Computed properties of MgMn3STe3 (Amm2)

This crystal was built from MgZn3STe3 (Amm2; itself made from ZnTe by substitution) by replacing Zn by Mn.

Structure relaxed by r2SCAN in our DFT code. Relaxed separately: the hybrid HSE06 (VASP) and PBEsol (our DFT code).

Computing times, on virtual CPUs of a shared AMD EPYC server
Method | k-points | One run
r2SCAN (our DFT code) | 6×4×4 | 90 s on 2 CPUs
PBEsol (our DFT code) | 6×4×4 | 92 s on 1 CPU
LAK (VASP) | 6×4×4 | not given
PBEsol0 (VASP) | 3×2×2 | not given
HSE06 (VASP) | 4×2×2 | not given
One run is the wall time to compute the 8-atom cell from scratch, at fixed geometry with those k-points, plus any analysis of its bands, orbitals and charges, which differs between methods. Semilocal runs correct the energies, forces and stresses of HSE06 (VASP) for a coarse k-mesh, and a single run's time leaves them out.

Spin-orbit coupling is left out of the properties listed below, though the crystal holds Te. The formation energy's elemental references include antiferromagnetic fcc Mn and the S8 molecule. The HSE06 k-mesh is coarse, which can put its gap about 0.1 eV off. Bulk MgMn3STe3 was computed with parallel spins. At its relaxed geometry under PBEsol, the lower of two antiparallel starts ends about 195 meV per magnetic atom lower, so the moment, gap and stability given are not the ground state's.

data_MgMn3STe3
_symmetry_space_group_name_H-M 'Amm2'
_symmetry_Int_Tables_number 38
_cell_length_a 4.379
_cell_length_b 8.785
_cell_length_c 12.376
_cell_angle_alpha 90
_cell_angle_beta 90
_cell_angle_gamma 90
loop_
_atom_site_label
_atom_site_fract_x
_atom_site_fract_y
_atom_site_fract_z
Mg1 0 0 0.2511
S1 0.5 0 0.627
Mn1 0 0 0.7318
Mn2 0.5 0.2717 0.0093
Te1 0 0.2572 0.3767
Te2 0.5 0 0.1182

Property | Method and value
Band gap (eV) | r2SCAN gives 0.99, HSE06 gives 1.67, PBEsol gives 0.00
Formation energy (eV/atom) | r2SCAN gives −0.778, HSE06 gives −0.864, PBEsol gives −0.187
Spin moment per atom (μB) | r2SCAN gives 1.88, HSE06 gives 1.88, PBEsol gives 1.87
Volume per atom (Å³) | r2SCAN gives 29.76, HSE06 gives 30.23, PBEsol gives 28.41

In r2SCAN the valence edge is mainly Te p; the conduction edge is mainly Mn d and Mn p. The hybrid PBEsol0 in the program VASP disagrees on the band gap, giving 2.29 eV.

At 0 K, r2SCAN finds no imaginary vibration at the zone centre.